Relaxed structures: ScHfCu

Films of ScHfCu with (100) faces were cut to different thicknesses. Each has the bulk's composition, and bare surfaces. The in-plane lattice was held at the bulk's, and all atoms relaxed.

ScHfCu (P4/nmm), relaxed in r2SCAN (VASP):
{"group": "P4/nmm", "origin": 2, "cell": {"a": 3.164, "c": 11.476}, "sites": [["Cu", "2c", 0.25, 0.25, 0.2613], ["Hf", "2c", 0.25, 0.25, 0.5907], ["Sc", "2c", 0.25, 0.25, 0.8885]]}

ScHfCu (P4/nmm), relaxed in PBEsol (GPAW):
{"group": "P4/nmm", "origin": 2, "cell": {"a": 3.14, "c": 11.334}, "sites": [["Cu", "2c", 0.25, 0.25, 0.2581], ["Hf", "2c", 0.25, 0.25, 0.5914], ["Sc", "2c", 0.25, 0.25, 0.8919]]}

ScHfCu (P4/nmm), relaxed in N12 (VASP):
{"group": "P4/nmm", "origin": 2, "cell": {"a": 3.146, "c": 11.356}, "sites": [["Cu", "2c", 0.25, 0.25, 0.2602], ["Hf", "2c", 0.25, 0.25, 0.5904], ["Sc", "2c", 0.25, 0.25, 0.8934]]}

The (100) surface of ScHfCu (P4/nmm), 4.7 Å film, relaxed in r2SCAN (VASP):
9
Lattice="3.1643 0 0 0 11.476 0 0 0 16.1353" pbc="T T F"
Cu 0 3.077 6.57
Hf 0 6.737 6.585
Sc 0 10.186 6.589
Sc 1.582 1.297 8.068
Hf 1.582 4.681 8.068
Cu 1.582 8.447 8.068
Sc 0 10.186 9.546
Cu 0 3.077 9.565
Hf 0 6.737 9.551

The (100) surface of ScHfCu (P4/nmm), 4.7 Å film, relaxed in PBEsol (GPAW):
9
Lattice="3.1401 0 0 0 11.3329 0 0 0 16.1353" pbc="T T F"
Cu 0 2.964 6.583
Hf 0 6.664 6.611
Sc 0 10.116 6.593
Sc 1.57 1.241 8.068
Hf 1.57 4.593 8.068
Cu 1.57 8.427 8.068
Hf 0 6.664 9.524
Sc 0 10.116 9.543
Cu 0 2.964 9.553

The (100) surface of ScHfCu (P4/nmm), 4.7 Å film, relaxed in N12 (VASP):
9
Lattice="3.1456 0 0 0 11.3561 0 0 0 16.1353" pbc="T T F"
Cu 0 3.013 6.501
Hf 0 6.655 6.609
Sc 0 10.129 6.577
Sc 1.573 1.248 8.068
Hf 1.573 4.602 8.068
Cu 1.573 8.414 8.068
Hf 0 6.655 9.527
Cu 0 3.013 9.635
Sc 0 10.129 9.558

The (100) surface of ScHfCu (P4/nmm), 6.3 Å film, relaxed in r2SCAN (VASP):
12
Lattice="3.1643 0 0 0 11.476 0 0 0 17.703" pbc="T T F"
Hf 0 6.616 6.547
Sc 0 10.277 6.518
Cu 0 3.153 6.572
Cu 1.582 8.451 7.66
Sc 1.582 1.303 8.11
Hf 1.582 4.629 8.155
Hf 0 6.847 9.548
Sc 0 10.173 9.593
Cu 0 3.025 10.043
Cu 1.582 8.323 11.131
Sc 1.582 1.199 11.185
Hf 1.582 4.86 11.156

The (100) surface of ScHfCu (P4/nmm), 6.3 Å film, relaxed in PBEsol (GPAW):
12
Lattice="3.1401 0 0 0 11.3329 0 0 0 17.703" pbc="T T F"
Sc 0 10.226 6.501
Cu 0 2.986 6.608
Hf 0 6.593 6.592
Cu 1.57 8.456 7.717
Sc 1.57 1.254 8.146
Hf 1.57 4.564 8.141
Hf 0 6.769 9.562
Sc 0 10.079 9.557
Cu 0 2.877 9.986
Hf 1.57 4.74 11.111
Cu 1.57 8.347 11.094
Sc 1.57 1.107 11.202

The (100) surface of ScHfCu (P4/nmm), 6.3 Å film, relaxed in N12 (VASP):
12
Lattice="3.1456 0 0 0 11.3561 0 0 0 17.703" pbc="T T F"
Cu 0 3.057 6.522
Sc 0 10.138 6.524
Hf 0 6.674 6.59
Cu 1.573 8.428 7.903
Sc 1.573 1.222 8.084
Hf 1.573 4.63 8.101
Hf 0 6.726 9.602
Sc 0 10.134 9.619
Cu 0 2.928 9.8
Hf 1.573 4.682 11.113
Sc 1.573 1.218 11.179
Cu 1.573 8.3 11.181

The (100) surface of ScHfCu (P4/nmm), 7.8 Å film, relaxed in r2SCAN (VASP):
15
Lattice="3.1643 0 0 0 11.476 0 0 0 19.2706" pbc="T T F"
Hf 0 6.641 6.518
Cu 0 3.251 6.592
Sc 0 10.142 6.559
Cu 1.582 8.375 7.807
Sc 1.582 1.279 7.97
Hf 1.582 4.736 8.154
Cu 0 2.831 9.635
Hf 0 6.918 9.635
Sc 0 10.254 9.635
Hf 1.582 4.736 11.117
Sc 1.582 1.279 11.3
Cu 1.582 8.375 11.463
Cu 0 3.251 12.678
Sc 0 10.142 12.712
Hf 0 6.641 12.752

The (100) surface of ScHfCu (P4/nmm), 7.8 Å film, relaxed in PBEsol (GPAW):
15
Lattice="3.1401 0 0 0 11.3329 0 0 0 19.2706" pbc="T T F"
Cu 0 3.107 6.611
Hf 0 6.611 6.579
Sc 0 10.04 6.566
Cu 1.57 8.38 7.94
Sc 1.57 1.217 7.988
Hf 1.57 4.643 8.143
Cu 0 2.757 9.635
Hf 0 6.801 9.635
Sc 0 10.192 9.635
Hf 1.57 4.643 11.127
Sc 1.57 1.217 11.283
Cu 1.57 8.38 11.331
Cu 0 3.107 12.66
Hf 0 6.611 12.691
Sc 0 10.04 12.704

The (100) surface of ScHfCu (P4/nmm), 7.8 Å film, relaxed in N12 (VASP):
15
Lattice="3.1456 0 0 0 11.3561 0 0 0 19.2706" pbc="T T F"
Cu 0 3.144 6.522
Sc 0 10.029 6.545
Hf 0 6.645 6.589
Sc 1.573 1.208 7.986
Cu 1.573 8.4 8.012
Hf 1.573 4.646 8.13
Cu 0 2.784 9.635
Hf 0 6.754 9.635
Sc 0 10.243 9.635
Hf 1.573 4.646 11.141
Sc 1.573 1.208 11.284
Cu 1.573 8.4 11.258
Cu 0 3.144 12.749
Hf 0 6.645 12.681
Sc 0 10.029 12.726
